Relaxed structures: Sb2STe2

In Sb2STe2, every Sb atom was replaced by As, In or Bi. Each began in the structure of Sb2STe2, and the atoms and the lattice relaxed within its symmetry.

Sb2STe2 (P2/m), relaxed in r2SCAN+D3(BJ) (VASP):
{"group": "P2/m", "cell": {"a": 7.134, "b": 4.157, "c": 10.278, "beta": 100.82}, "sites": [["S", "2n", 0.2592, 0.5, 0.3293], ["Sb", "2m", 0.3814, 0, 0.1984], ["Sb", "2n", 0.1007, 0.5, 0.7931], ["Te", "1a", 0, 0, 0], ["Te", "1e", 0.5, 0.5, 0], ["Te", "2m", 0.229, 0, 0.6216]]}

Sb2STe2 (P2/m), relaxed in rev-vdW-DF2 (VASP):
{"group": "P2/m", "cell": {"a": 7.189, "b": 4.188, "c": 10.157, "beta": 101.44}, "sites": [["S", "2n", 0.2657, 0.5, 0.3385], ["Sb", "2m", 0.3842, 0, 0.2033], ["Sb", "2n", 0.0984, 0.5, 0.7894], ["Te", "1a", 0, 0, 0], ["Te", "1e", 0.5, 0.5, 0], ["Te", "2m", 0.224, 0, 0.6132]]}

Sb2STe2 (P2/m), relaxed in BEEF-vdW (VASP):
{"group": "P2/m", "cell": {"a": 7.275, "b": 4.231, "c": 10.702, "beta": 100.65}, "sites": [["S", "2n", 0.2559, 0.5, 0.3208], ["Sb", "2m", 0.38, 0, 0.1946], ["Sb", "2n", 0.1006, 0.5, 0.7972], ["Te", "1a", 0, 0, 0], ["Te", "1e", 0.5, 0.5, 0], ["Te", "2m", 0.2306, 0, 0.6316]]}

Sb2STe2 (P2/m), relaxed in r2SCAN+D4 (VASP):
{"group": "P2/m", "cell": {"a": 7.148, "b": 4.163, "c": 10.346, "beta": 100.73}, "sites": [["S", "2n", 0.2577, 0.5, 0.3271], ["Sb", "2m", 0.3807, 0, 0.1972], ["Sb", "2n", 0.1011, 0.5, 0.7942], ["Te", "1a", 0, 0, 0], ["Te", "1e", 0.5, 0.5, 0], ["Te", "2m", 0.2298, 0, 0.6239]]}

Sb2STe2 (P2/m), relaxed in LDA (SIESTA):
{"group": "P2/m", "cell": {"a": 7.114, "b": 4.149, "c": 9.774, "beta": 101.88}, "sites": [["S", "2n", 0.2715, 0.5, 0.3519], ["Sb", "2m", 0.3857, 0, 0.2086], ["Sb", "2n", 0.0979, 0.5, 0.7844], ["Te", "1a", 0, 0, 0], ["Te", "1e", 0.5, 0.5, 0], ["Te", "2m", 0.2215, 0, 0.6014]]}

As2STe2 (P2/m), unstable to distortion according to a learned potential, relaxed in rev-vdW-DF2 (VASP):
{"group": "P2/m", "cell": {"a": 6.771, "b": 3.955, "c": 9.748, "beta": 101.06}, "sites": [["As", "2m", 0.3806, 0, 0.1965], ["As", "2n", 0.097, 0.5, 0.7936], ["S", "2n", 0.2616, 0.5, 0.3306], ["Te", "1a", 0, 0, 0], ["Te", "1e", 0.5, 0.5, 0], ["Te", "2m", 0.2277, 0, 0.6229]]}

As2STe2 (P2/m), unstable to distortion according to a learned potential, relaxed in BEEF-vdW (VASP):
{"group": "P2/m", "cell": {"a": 6.837, "b": 3.988, "c": 10.269, "beta": 100.17}, "sites": [["As", "2m", 0.3769, 0, 0.1882], ["As", "2n", 0.098, 0.5, 0.8006], ["S", "2n", 0.2513, 0.5, 0.3146], ["Te", "1a", 0, 0, 0], ["Te", "1e", 0.5, 0.5, 0], ["Te", "2m", 0.2337, 0, 0.6402]]}

As2STe2 (P2/m), unstable to distortion according to a learned potential, relaxed in r2SCAN+D4 (VASP):
{"group": "P2/m", "cell": {"a": 6.714, "b": 3.92, "c": 9.941, "beta": 100.21}, "sites": [["As", "2m", 0.377, 0, 0.1894], ["As", "2n", 0.099, 0.5, 0.7984], ["S", "2n", 0.2523, 0.5, 0.3192], ["Te", "1a", 0, 0, 0], ["Te", "1e", 0.5, 0.5, 0], ["Te", "2m", 0.2337, 0, 0.634]]}

As2STe2 (P2/m), unstable to distortion according to a learned potential, relaxed in LDA (SIESTA):
{"group": "P2/m", "cell": {"a": 6.717, "b": 3.926, "c": 9.36, "beta": 101.67}, "sites": [["As", "2m", 0.3816, 0, 0.2025], ["As", "2n", 0.0963, 0.5, 0.7877], ["S", "2n", 0.2685, 0.5, 0.3435], ["Te", "1a", 0, 0, 0], ["Te", "1e", 0.5, 0.5, 0], ["Te", "2m", 0.2245, 0, 0.6096]]}

In2STe2 (P2/m), relaxed in r2SCAN+D3(BJ) (VASP):
{"group": "P2/m", "cell": {"a": 7.075, "b": 4.109, "c": 9.929, "beta": 101.74}, "sites": [["In", "2m", 0.3849, 0, 0.2073], ["In", "2n", 0.0999, 0.5, 0.791], ["S", "2n", 0.2595, 0.5, 0.322], ["Te", "1a", 0, 0, 0], ["Te", "1e", 0.5, 0.5, 0], ["Te", "2m", 0.2303, 0, 0.6333]]}

In2STe2 (P2/m), relaxed in rev-vdW-DF2 (VASP):
{"group": "P2/m", "cell": {"a": 7.165, "b": 4.152, "c": 9.69, "beta": 102.84}, "sites": [["In", "2m", 0.3886, 0, 0.2118], ["In", "2n", 0.0936, 0.5, 0.7862], ["S", "2n", 0.2687, 0.5, 0.3345], ["Te", "1a", 0, 0, 0], ["Te", "1e", 0.5, 0.5, 0], ["Te", "2m", 0.2212, 0, 0.6221]]}

In2STe2 (P2/m), relaxed in BEEF-vdW (VASP):
{"group": "P2/m", "cell": {"a": 7.219, "b": 4.162, "c": 10.505, "beta": 101.94}, "sites": [["In", "2m", 0.3852, 0, 0.2048], ["In", "2n", 0.0999, 0.5, 0.7965], ["S", "2n", 0.258, 0.5, 0.3139], ["Te", "1a", 0, 0, 0], ["Te", "1e", 0.5, 0.5, 0], ["Te", "2m", 0.2291, 0, 0.6425]]}

In2STe2 (P2/m), relaxed in LDA (SIESTA):
{"group": "P2/m", "cell": {"a": 7.077, "b": 4.1, "c": 9.351, "beta": 102.6}, "sites": [["In", "2m", 0.3878, 0, 0.2136], ["In", "2n", 0.0942, 0.5, 0.7833], ["S", "2n", 0.2689, 0.5, 0.3419], ["Te", "1a", 0, 0, 0], ["Te", "1e", 0.5, 0.5, 0], ["Te", "2m", 0.2232, 0, 0.6162]]}

Bi2STe2 (P2/m), relaxed in r2SCAN+D3(BJ) (VASP):
{"group": "P2/m", "cell": {"a": 7.354, "b": 4.274, "c": 10.417, "beta": 101.17}, "sites": [["Bi", "2m", 0.3834, 0, 0.2036], ["Bi", "2n", 0.1016, 0.5, 0.7911], ["S", "2n", 0.2615, 0.5, 0.3332], ["Te", "1a", 0, 0, 0], ["Te", "1e", 0.5, 0.5, 0], ["Te", "2m", 0.2289, 0, 0.6202]]}

Bi2STe2 (P2/m), relaxed in rev-vdW-DF2 (VASP):
{"group": "P2/m", "cell": {"a": 7.395, "b": 4.297, "c": 10.295, "beta": 101.78}, "sites": [["Bi", "2m", 0.3862, 0, 0.2075], ["Bi", "2n", 0.0987, 0.5, 0.7877], ["S", "2n", 0.2676, 0.5, 0.3416], ["Te", "1a", 0, 0, 0], ["Te", "1e", 0.5, 0.5, 0], ["Te", "2m", 0.2233, 0, 0.6122]]}

Bi2STe2 (P2/m), relaxed in BEEF-vdW (VASP):
{"group": "P2/m", "cell": {"a": 7.5, "b": 4.351, "c": 10.916, "beta": 100.81}, "sites": [["Bi", "2m", 0.3812, 0, 0.1984], ["Bi", "2n", 0.1031, 0.5, 0.7971], ["S", "2n", 0.2567, 0.5, 0.3221], ["Te", "1a", 0, 0, 0], ["Te", "1e", 0.5, 0.5, 0], ["Te", "2m", 0.2322, 0, 0.6325]]}

Bi2STe2 (P2/m), relaxed in LDA (SIESTA):
{"group": "P2/m", "cell": {"a": 7.314, "b": 4.252, "c": 9.898, "beta": 102.3}, "sites": [["Bi", "2m", 0.388, 0, 0.2124], ["Bi", "2n", 0.0972, 0.5, 0.7825], ["S", "2n", 0.2739, 0.5, 0.3557], ["Te", "1a", 0, 0, 0], ["Te", "1e", 0.5, 0.5, 0], ["Te", "2m", 0.22, 0, 0.6002]]}

As2STe2 (P2/m), held on the lattice of Sb2STe2, relaxed in r2SCAN+D3(BJ) (VASP):
{"group": "P2/m", "cell": {"a": 7.133, "b": 4.154, "c": 10.301, "beta": 100.73}, "sites": [["As", "2m", 0.3722, 0, 0.1766], ["As", "2n", 0.0924, 0.5, 0.8091], ["S", "2n", 0.2432, 0.5, 0.2959], ["Te", "1a", 0, 0, 0], ["Te", "1e", 0.5, 0.5, 0], ["Te", "2m", 0.2311, 0, 0.6595]]}

As2STe2 (P2/m), held on the lattice of Sb2STe2, relaxed in rev-vdW-DF2 (VASP):
{"group": "P2/m", "cell": {"a": 7.186, "b": 4.185, "c": 10.183, "beta": 101.31}, "sites": [["As", "2m", 0.3749, 0, 0.1836], ["As", "2n", 0.0934, 0.5, 0.8064], ["S", "2n", 0.2495, 0.5, 0.304], ["Te", "1a", 0, 0, 0], ["Te", "1e", 0.5, 0.5, 0], ["Te", "2m", 0.2285, 0, 0.6514]]}

As2STe2 (P2/m), held on the lattice of Sb2STe2, relaxed in BEEF-vdW (VASP):
{"group": "P2/m", "cell": {"a": 7.274, "b": 4.228, "c": 10.727, "beta": 100.61}, "sites": [["As", "2m", 0.3717, 0, 0.1742], ["As", "2n", 0.0923, 0.5, 0.8136], ["S", "2n", 0.2421, 0.5, 0.2887], ["Te", "1a", 0, 0, 0], ["Te", "1e", 0.5, 0.5, 0], ["Te", "2m", 0.2353, 0, 0.6698]]}

As2STe2 (P2/m), held on the lattice of Sb2STe2, relaxed in LDA (SIESTA):
{"group": "P2/m", "cell": {"a": 7.11, "b": 4.146, "c": 9.798, "beta": 101.76}, "sites": [["As", "2m", 0.3772, 0, 0.192], ["As", "2n", 0.0915, 0.5, 0.7983], ["S", "2n", 0.2555, 0.5, 0.3178], ["Te", "1a", 0, 0, 0], ["Te", "1e", 0.5, 0.5, 0], ["Te", "2m", 0.22, 0, 0.6343]]}
